Relaxed structures: V6WO12

Films of V6WO12 were cut with (11-20) or (10-11) faces. Each has the bulk's composition, and bare surfaces. Indices refer to the conventional cell of the ordered crystal (R-3). The in-plane lattice was held at the bulk's, and all atoms relaxed.

V6WO12 (R-3), spin-polarized, relaxed in r2SCAN:
{"group": "R-3", "cell": {"a": 8.934, "c": 8.299}, "sites": [["O", "18f", 0.0156, 0.8247, 0.8759], ["O", "18f", 0.0265, 0.8137, 0.3913], ["V", "18f", 0.0321, 0.7852, 0.6392], ["W", "3a", 0, 0, 0]]}

V6WO12 (R-3), spin-polarized, relaxed in PBEsol:
{"group": "R-3", "cell": {"a": 8.935, "c": 8.145}, "sites": [["O", "18f", 0.0018, 0.8172, 0.8704], ["O", "18f", 0.0125, 0.8081, 0.3902], ["V", "18f", 0.0179, 0.7744, 0.638], ["W", "3a", 0, 0, 0]]}

The (11-20) surface of V6WO12 (R-3), 8.9 Å film, spin-polarized, relaxed in r2SCAN:
38
Lattice="5.8537 0.0461 0 -1.9876 7.2999 0 0 0 21.66" pbc="T T F"
O 0.775 6.461 6.916
V 3.477 0.946 6.973
O 4.469 2.547 7.109
O 1.858 1.526 7.458
O 4.036 5.238 7.522
V -1.017 7.03 7.542
O 0.7 4.103 7.916
V 2.09 5.46 7.938
O 4.874 0.117 7.968
W -0.974 3.689 8.409
O 2.99 3.575 9.205
O 1.024 0.072 9.428
V 1.761 2.001 9.419
O -0.268 2.267 9.643
O 1.829 5.95 9.74
V 4.97 0.368 10.042
O -0.774 4.657 10.172
O 3.127 0.942 10.381
V 0.084 6.391 10.729
V 2.789 4.604 10.931
O 1.733 2.754 11.279
O 3.646 6.339 11.488
V -0.111 3.328 11.618
O 1.044 5.046 11.92
O 5.128 1.429 12.017
V 3.099 1.695 12.241
O 3.836 3.624 12.232
O 1.869 0.121 12.455
W 3.846 7.307 13.251
O -0.014 3.579 13.692
V 0.782 5.536 13.722
O 2.173 6.893 13.744
V 3.889 3.966 14.118
O -1.164 5.758 14.138
O 3.002 2.17 14.202
O 0.391 1.149 14.551
V 1.383 2.75 14.687
O 2.098 4.535 14.744

The (11-20) surface of V6WO12 (R-3), 8.9 Å film, spin-polarized, relaxed in PBEsol:
38
Lattice="5.8297 -0.0004 0 -2.0367 7.2073 0 0 0 21.66" pbc="T T F"
O 0.712 6.455 6.737
V 3.442 1.013 7.064
O 4.447 2.534 7.052
O 1.798 1.529 7.581
O 3.871 5.175 7.561
V -1.011 6.909 7.588
V 1.945 5.52 7.843
O 0.674 4.159 7.882
O 4.848 0.15 8.017
W -1.01 3.703 8.421
O 3.009 3.403 9.307
O 1.03 0.042 9.484
V 1.717 1.971 9.477
O -0.266 2.254 9.664
O 1.785 5.827 9.695
V 4.978 0.321 10.066
O -0.685 4.655 10.188
O 3.137 0.9 10.343
V 0.131 6.318 10.748
V 2.643 4.493 10.912
O 1.675 2.703 11.317
O 3.46 6.156 11.472
V -0.167 3.282 11.594
O 5.077 1.349 11.996
O 0.99 4.983 11.965
V 3.094 1.632 12.183
O 3.782 3.561 12.176
O 1.803 0.201 12.353
W 3.785 7.108 13.239
O -0.037 3.454 13.643
V 0.829 5.291 13.817
O 2.101 6.651 13.778
O 3.013 2.074 14.079
V 3.786 3.902 14.072
O -1.096 5.636 14.099
O 0.364 1.07 14.608
V 1.369 2.59 14.596
O 2.063 4.355 14.923

The (10-11) surface of V6WO12 (R-3), 11.2 Å film, spin-polarized, relaxed in r2SCAN:
38
Lattice="5.8537 0.029 0 -0.9938 5.7688 0 0 0 23.2992" pbc="T T F"
O 3.392 5.661 6.458
O 0.855 4.458 6.562
V -0.735 5.035 6.948
O 0.477 1.3 7.042
V 4.437 1.612 7.361
O 3.995 3.489 7.573
V 2.338 4.605 7.747
O 2.855 0.809 8.216
O -0.414 5.263 8.78
W 1.177 1.382 8.858
O 1.411 3.216 9.022
O 5.071 1.797 9.302
V 4.703 3.764 9.698
O 3.057 4.808 9.738
O 1.792 1.075 10.638
V 3.843 0.808 10.65
V 1.939 3.613 11.022
O 3.723 2.794 11.239
O -0.026 4.171 11.218
O 5.216 0.916 12.06
O 2.117 5.279 12.081
V 1.146 0.067 12.277
V 5.096 2.901 12.649
O 1.293 2.605 12.661
O 4.888 4.67 13.561
V 3.242 5.714 13.601
O 3.868 1.913 13.998
O 1.674 0.464 14.277
W 1.908 2.298 14.441
O 2.505 4.187 14.52
O 0.23 2.872 15.084
V -0.247 4.844 15.552
O 4.943 0.22 15.726
V 4.502 2.097 15.938
O 2.608 2.38 16.258
V 2.826 4.414 16.351
O 1.236 4.991 16.737
O 4.553 3.817 16.841

The (10-11) surface of V6WO12 (R-3), 11.2 Å film, spin-polarized, relaxed in PBEsol:
38
Lattice="5.8297 -0.0003 0 -1.0183 5.74 0 0 0 23.2992" pbc="T T F"
O 3.34 5.602 6.472
O 0.879 4.386 6.638
V -0.759 4.959 6.977
O 0.462 1.236 7.091
V 4.422 1.518 7.45
O 3.937 3.385 7.6
V 2.303 4.579 7.763
O 2.812 0.738 8.176
O -0.436 5.15 8.809
W 1.173 1.316 8.914
O 1.539 3.145 9.021
O 5.037 1.731 9.356
V 4.566 3.684 9.656
O 3.017 4.861 9.796
O 1.747 0.936 10.689
V 3.797 0.82 10.756
V 1.889 3.68 11
O -0.074 4.11 11.137
O 3.616 2.767 11.223
O 5.268 0.876 12.076
O 2.11 5.274 12.162
V 0.146 5.703 12.299
V 5.087 2.823 12.543
O 1.308 2.708 12.61
O 4.849 4.522 13.503
V 3.299 5.699 13.643
O 3.847 1.913 13.943
O 1.515 0.498 14.278
W 1.881 2.327 14.386
O 2.472 4.234 14.491
O 0.242 2.906 15.124
V -0.268 4.805 15.536
O 4.947 0.258 15.7
V 4.462 2.125 15.849
O 2.592 2.407 16.208
V 2.795 4.424 16.323
O 1.157 4.998 16.661
O 4.525 3.781 16.827
